Crystal record: BaAgPb (Imm2)

This crystal was modelled from BaAgSn (Imm2) by replacing Sn by Pb.

The geometry is from r2SCAN (our DFT code, 500 eV cutoff) under symmetry constraints. Single-point runs followed with PBEsol+D3(BJ) (GPAW). Values from PBEsol (our DFT code) and the machine-learned potential PET-MAD-S 1.6 follow a separate relaxation.

Computing times, on virtual CPUs of a shared AMD EPYC server
Method | k-points | One run
r2SCAN (our DFT code) | 9×9×9 | 3.9 min on 1 CPU
r2SCAN (VASP) | 9×9×9 | not given
PBEsol (our DFT code) | 9×9×9 | 2.4 min on 1 CPU
PBEsol+D3(BJ) (GPAW) | 9×9×9 | not given
r2SCAN+SOC (our DFT code) | 9×9×9 | 4.7 min on 4 CPUs
HSE06 (our DFT code) | 7×7×7 | 91 s on 8 CPUs
PET-MAD-S 1.6 | n/a | under 1 s on 1 CPU
One run is the wall time to compute the 6-atom cell from scratch, at fixed geometry with those k-points, plus any analysis of its bands, orbitals and charges, which differs between methods.

The density of states is a broadened average over interpolated bands, and can be 20% or more from the value at the Fermi level itself.

The crystal is orthorhombic (Imm2). Its primitive cell in POSCAR format:
BaAgPb
1.0
-2.5858 4.1151 4.4381
2.5858 -4.1151 4.4381
2.5858 4.1151 -4.4381
Ag Pb Ba
2 2 2
Direct
0.8445 0.6266 0.2179
0.4087 0.6266 0.7821
0.5945 0.2935 0.301
0.9925 0.2935 0.699
0.9939 0.9939 0
0.4295 0.9295 0.5

Method | Formation energy (eV/atom) | Volume per atom (Å³) | Bulk modulus (GPa) | Density of states at E_F (states/eV per atom)
r2SCAN | −0.537 | 31.48 | n/a | 0.23
PBEsol | −0.447 | 29.95 | n/a | 0.33
PET-MAD-S 1.6 | −0.549 | 31.79 | 36 | n/a
PBEsol+D3(BJ) | n/a | n/a | n/a | 0.31

It has no band gap in r2SCAN. It has none in HSE06 either.

At 0 K, PET-MAD-S 1.6 finds no imaginary vibration in a supercell of 48 atoms.